Relaxed structures: AgAl5

In AgAl5, one Ag atom in 8 (site 2 of 2) was replaced by Cu or Au. All runs used one cell of 48 atoms, in which the atoms and the lattice relaxed.

Cu substituting for Ag (site 2 of 2) in AgAl5 (P3m1), 1 in 8, relaxed in r2SCAN:
{"group": "P3m1", "cell": {"a": 5.699, "c": 27.4}, "sites": [["Ag", "1c", "2/3", "1/3", 0.1649], ["Ag", "3d", 0.1668, 0.3336, 0.1647], ["Ag", "3d", 0.5003, 0.0006, 0.9169], ["Al", "1a", 0, 0, 0.2493], ["Al", "1a", 0, 0, 0.5843], ["Al", "1b", "1/3", "2/3", 0.0795], ["Al", "1b", "1/3", "2/3", 0.4172], ["Al", "1b", "1/3", "2/3", 0.7526], ["Al", "1c", "2/3", "1/3", 0.3331], ["Al", "1c", "2/3", "1/3", 0.5007], ["Al", "1c", "2/3", "1/3", 0.6678], ["Al", "1c", "2/3", "1/3", 0.8345], ["Al", "1c", "2/3", "1/3", 0.9992], ["Al", "3d", 0, 0.5, 0.5843], ["Al", "3d", 0.1635, 0.3271, 0.9969], ["Al", "3d", 0.1637, 0.3273, 0.8368], ["Al", "3d", 0.1667, 0.3334, 0.3331], ["Al", "3d", 0.1667, 0.3334, 0.5007], ["Al", "3d", 0.1669, 0.3338, 0.6679], ["Al", "3d", 0.3322, 0.1661, 0.0806], ["Al", "3d", 0.3325, 0.1662, 0.7516], ["Al", "3d", 0.3335, 0.1667, 0.4172], ["Al", "3d", 0.5, 0, 0.2494], ["Cu", "1a", 0, 0, 0.9169]]}

Cu substituting for Ag (site 2 of 2) in AgAl5 (P3m1), 1 in 8, relaxed in PBEsol:
{"group": "P3m1", "cell": {"a": 5.715, "c": 27.406}, "sites": [["Ag", "1c", "2/3", "1/3", 0.164], ["Ag", "3d", 0.1669, 0.3337, 0.1638], ["Ag", "3d", 0.5003, 0.0006, 0.9177], ["Al", "1a", 0, 0, 0.2473], ["Al", "1a", 0, 0, 0.5847], ["Al", "1b", "1/3", "2/3", 0.0797], ["Al", "1b", "1/3", "2/3", 0.4165], ["Al", "1b", "1/3", "2/3", 0.7541], ["Al", "1c", "2/3", "1/3", 0.3317], ["Al", "1c", "2/3", "1/3", 0.5005], ["Al", "1c", "2/3", "1/3", 0.6686], ["Al", "1c", "2/3", "1/3", 0.8363], ["Al", "1c", "2/3", "1/3", 0.999], ["Al", "3d", 0, 0.5, 0.2474], ["Al", "3d", 0, 0.5, 0.5846], ["Al", "3d", 0.1634, 0.3267, 0.9967], ["Al", "3d", 0.1636, 0.3271, 0.8386], ["Al", "3d", 0.1667, 0.3334, 0.3316], ["Al", "3d", 0.1667, 0.3335, 0.5005], ["Al", "3d", 0.167, 0.3339, 0.6687], ["Al", "3d", 0.3322, 0.1661, 0.0809], ["Al", "3d", 0.3326, 0.1663, 0.7529], ["Al", "3d", 0.3334, 0.1667, 0.4165], ["Cu", "1a", 0, 0, 0.9176]]}

Cu substituting for Ag (site 2 of 2) in AgAl5 (P3m1), 1 in 8, relaxed in HSE06:
{"group": "P3m1", "cell": {"a": 5.746, "c": 27.555}, "sites": [["Ag", "1c", "2/3", "1/3", 0.1647], ["Ag", "3d", 0.1668, 0.3337, 0.1646], ["Ag", "3d", 0.5002, 0.0004, 0.9168], ["Al", "1a", 0, 0, 0.2493], ["Al", "1a", 0, 0, 0.5844], ["Al", "1b", "1/3", "2/3", 0.0794], ["Al", "1b", "1/3", "2/3", 0.4175], ["Al", "1b", "1/3", "2/3", 0.7525], ["Al", "1c", "2/3", "1/3", 0.3332], ["Al", "1c", "2/3", "1/3", 0.5009], ["Al", "1c", "2/3", "1/3", 0.6677], ["Al", "1c", "2/3", "1/3", 0.8346], ["Al", "1c", "2/3", "1/3", 0.999], ["Al", "3d", 0.0001, 0.5, 0.5843], ["Al", "3d", 0.1636, 0.3271, 0.9969], ["Al", "3d", 0.1638, 0.3275, 0.8367], ["Al", "3d", 0.1667, 0.3334, 0.5009], ["Al", "3d", 0.1667, 0.3335, 0.3331], ["Al", "3d", 0.167, 0.334, 0.6678], ["Al", "3d", 0.3322, 0.1661, 0.0806], ["Al", "3d", 0.3326, 0.1663, 0.7514], ["Al", "3d", 0.3335, 0.1667, 0.4175], ["Al", "3d", 0.5, 0.0001, 0.2494], ["Cu", "1a", 0, 0, 0.9168]]}

Au substituting for Ag (site 2 of 2) in AgAl5 (P3m1), 1 in 8, relaxed in r2SCAN:
{"group": "P3m1", "cell": {"a": 5.722, "c": 27.412}, "sites": [["Ag", "1c", "2/3", "1/3", 0.1662], ["Ag", "3d", 0.1667, 0.3334, 0.1658], ["Ag", "3d", 0.5004, 0.0008, 0.9167], ["Al", "1a", 0, 0, 0.2502], ["Al", "1a", 0, 0, 0.5836], ["Al", "1b", "1/3", "2/3", 0.0818], ["Al", "1b", "1/3", "2/3", 0.4172], ["Al", "1b", "1/3", "2/3", 0.7502], ["Al", "1c", "2/3", "1/3", 0.0004], ["Al", "1c", "2/3", "1/3", 0.3336], ["Al", "1c", "2/3", "1/3", 0.5003], ["Al", "1c", "2/3", "1/3", 0.6667], ["Al", "1c", "2/3", "1/3", 0.8332], ["Al", "3d", 0.0001, 0.5001, 0.2503], ["Al", "3d", 0.1663, 0.3325, 0.8346], ["Al", "3d", 0.1663, 0.3326, 0.9989], ["Al", "3d", 0.1666, 0.3333, 0.3335], ["Al", "3d", 0.1666, 0.3333, 0.6668], ["Al", "3d", 0.1668, 0.3336, 0.5003], ["Al", "3d", 0.3324, 0.1662, 0.0819], ["Al", "3d", 0.3326, 0.1663, 0.7503], ["Al", "3d", 0.3333, 0.1666, 0.4172], ["Al", "3d", 0.5, 0, 0.5836], ["Au", "1a", 0, 0, 0.917]]}

Au substituting for Ag (site 2 of 2) in AgAl5 (P3m1), 1 in 8, relaxed in PBEsol:
{"group": "P3m1", "cell": {"a": 5.738, "c": 27.401}, "sites": [["Ag", "1c", "2/3", "1/3", 0.1652], ["Ag", "3d", 0.1667, 0.3333, 0.1649], ["Ag", "3d", 0.5005, 0.0009, 0.9175], ["Al", "1a", 0, 0, 0.2482], ["Al", "1a", 0, 0, 0.5839], ["Al", "1b", "1/3", "2/3", 0.0822], ["Al", "1b", "1/3", "2/3", 0.4165], ["Al", "1b", "1/3", "2/3", 0.7516], ["Al", "1c", "2/3", "1/3", 0], ["Al", "1c", "2/3", "1/3", 0.3322], ["Al", "1c", "2/3", "1/3", 0.5001], ["Al", "1c", "2/3", "1/3", 0.6675], ["Al", "1c", "2/3", "1/3", 0.8352], ["Al", "3d", 0, 0.5, 0.584], ["Al", "3d", 0.0002, 0.5001, 0.2482], ["Al", "3d", 0.1663, 0.3327, 0.8364], ["Al", "3d", 0.1665, 0.3331, 0.9988], ["Al", "3d", 0.1666, 0.3332, 0.3321], ["Al", "3d", 0.1667, 0.3333, 0.6676], ["Al", "3d", 0.1668, 0.3336, 0.5001], ["Al", "3d", 0.3327, 0.1663, 0.0821], ["Al", "3d", 0.3327, 0.1663, 0.7517], ["Al", "3d", 0.3332, 0.1666, 0.4165], ["Au", "1a", 0, 0, 0.9179]]}

Au substituting for Ag (site 2 of 2) in AgAl5 (P3m1), 1 in 8, relaxed in HSE06:
{"group": "P3m1", "cell": {"a": 5.766, "c": 27.566}, "sites": [["Ag", "1c", "2/3", "1/3", 0.1659], ["Ag", "3d", 0.1667, 0.3333, 0.1654], ["Ag", "3d", 0.5005, 0.001, 0.9166], ["Al", "1a", 0, 0, 0.25], ["Al", "1a", 0, 0, 0.5838], ["Al", "1b", "1/3", "2/3", 0.0816], ["Al", "1b", "1/3", "2/3", 0.4174], ["Al", "1b", "1/3", "2/3", 0.7504], ["Al", "1c", "2/3", "1/3", 0.0001], ["Al", "1c", "2/3", "1/3", 0.3336], ["Al", "1c", "2/3", "1/3", 0.5005], ["Al", "1c", "2/3", "1/3", 0.6669], ["Al", "1c", "2/3", "1/3", 0.8334], ["Al", "3d", 0, 0.5, 0.5838], ["Al", "3d", 0.0002, 0.5001, 0.2501], ["Al", "3d", 0.166, 0.3321, 0.835], ["Al", "3d", 0.1664, 0.3327, 0.9985], ["Al", "3d", 0.1666, 0.3332, 0.3335], ["Al", "3d", 0.1667, 0.3333, 0.667], ["Al", "3d", 0.1668, 0.3336, 0.5005], ["Al", "3d", 0.3324, 0.1662, 0.7505], ["Al", "3d", 0.3324, 0.1662, 0.0815], ["Al", "3d", 0.3333, 0.1666, 0.4174], ["Au", "1a", 0, 0, 0.9171]]}
